Relaxed structures: HgZn2SSe2

In HgZn2SSe2, a fraction x of the Se atoms was replaced by Te. Every composition used one cell of 12 atoms with 4 of these sites, and the atoms and the lattice relaxed.

HgZn2SSe2 (Cm), relaxed in PBEsol (VASP):
{"group": "Cm", "cell": {"a": 6.957, "b": 4.018, "c": 10.012, "beta": 90.02}, "sites": [["Hg", "2a", 0.3331, 0, 0.6571], ["S", "2a", 0.1665, 0.5, 0.0846], ["Se", "2a", 0.3337, 0, 0.397], ["Se", "2a", 0.4998, 0.5, 0.7762], ["Zn", "2a", 0.1671, 0.5, 0.3163], ["Zn", "2a", 0.4997, 0.5, 0.0189]]}

HgZn2STe2 (Cm), relaxed in PBEsol (VASP):
{"group": "Cm", "cell": {"a": 7.313, "b": 4.229, "c": 10.472, "beta": 90.04}, "sites": [["Hg", "2a", 0.1666, 0.5, 0.3429], ["S", "2a", 0.3332, 0, 0.9154], ["Te", "2a", 0.0001, 0, 0.2209], ["Te", "2a", 0.1667, 0.5, 0.6052], ["Zn", "2a", 0, 0, 0.9711], ["Zn", "2a", 0.3333, 0, 0.6944]]}
